Pt3NiTi2Si2 (Pm)

Pt3NiTi2Si2 was built from Pt3NiGe2Si2 (Pm; itself made from PtSi by substitution) by replacing Ge by Ti.

How was it computed?
Structure relaxed by PBE in the program VASP. Also run on that structure: r2SCAN (VASP). Relaxed separately: the machine-learned potential SevenNet-l3i5.

Computing times, on virtual CPUs of a shared server
Method | k-points | One run
PBE (VASP) | 7×11×6 | 1.8 min on 8 CPUs
r2SCAN (VASP) | 7×11×6 | 5.4 min on 8 CPUs
SevenNet-l3i5 | n/a | under 1 s on 1 CPU
One run is the wall time to compute the 8-atom cell from scratch, at fixed geometry with those k-points, plus any analysis of its bands, orbitals and charges, which differs between methods.

The cell's proportions changed by 50% as it relaxed. The density of states is a broadened average over interpolated bands, and can be 20% or more from the value at the Fermi level itself. The properties listed below are for a state with no moment on Ni.

Where are the atoms?
The crystal is monoclinic (Pm). Its primitive cell in extended XYZ format, in Å:
8
Lattice="5.531 0 0.0054 0 4.4168 0 0.0002 0 4.8822" pbc="T T T"
Si 3.454 0 0.276
Si 0.487 0 2.236
Ni 0.18 0 4.545
Ti 1.698 2.208 3.716
Ti 4.507 2.208 3.607
Pt 2.919 0 2.817
Pt 3.055 2.208 1.139
Pt 0.293 2.208 1.209

What is known of its stability?
At 0 K, SevenNet-l3i5 finds it unstable, with imaginary vibration in a supercell of 64 atoms (down to 54i cm⁻¹).

What does the calculation predict?
Formation energy (eV/atom): PBE gives −0.707, SevenNet-l3i5 gives −0.735
Volume per atom (Å³): PBE gives 14.91, SevenNet-l3i5 gives 15.27
Bulk modulus (GPa): SevenNet-l3i5 gives 143
Density of states at E_F (states/eV per atom): PBE gives 0.68, r2SCAN gives 0.62

It has no band gap in PBE.